HfTi2N3 (I4/mmm)

The starting structure is that of TiN (Fm-3m), with 1/3 of the Ti replaced by Hf in one ordered arrangement.

We optimised the atoms and lattice with plane-wave PBEsol in VASP, keeping the symmetry. For comparison we relaxed it with the machine-learned potential PET-MAD-S 1.6.

Computing times, on virtual CPUs of a shared server
Method | k-points | One run
PBEsol (VASP) | 11×11×11 | 2.1 min on 1 CPU
PET-MAD-S 1.6 | n/a | under 1 s on 1 CPU
One run is the wall time to compute the 6-atom cell from scratch, at fixed geometry with those k-points, plus any analysis of its bands, orbitals and charges, which differs between methods.

The density of states is a broadened average over interpolated bands, and can be 20% or more from the value at the Fermi level itself.

Property | PBEsol | PET-MAD-S 1.6
Formation energy (eV/atom) | −1.943 | −1.959
Volume per atom (Å³) | 10.12 | 10.38
Bulk modulus (GPa) | 286 | 239
Density of states at E_F (states/eV per atom) | 0.36 | n/a
Shear modulus (GPa) | 187 | 147
Debye temperature from elasticity (K) | 709 | 632
Highest phonon at Γ (cm⁻¹) | 621 | 576

It has no band gap in PBEsol, and the states at the Fermi level are mainly Ti d.

At 0 K, PBEsol finds no imaginary vibration at the zone centre.

The crystal is tetragonal (I4/mmm). Its primitive cell in JSON:
{"lattice_angstrom": [[0.0, -3.0601, 0.0], [-3.0601, 0.0, 0.0], [1.53, -1.53, -6.4847]], "species": ["N", "N", "N", "Ti", "Ti", "Hf"], "fractional": [[0.5, 0.5, 0.0], [0.832, 0.168, 0.3361], [0.168, 0.832, 0.6639], [0.674, 0.326, 0.652], [0.326, 0.674, 0.348], [0.0, 0.0, 0.0]]}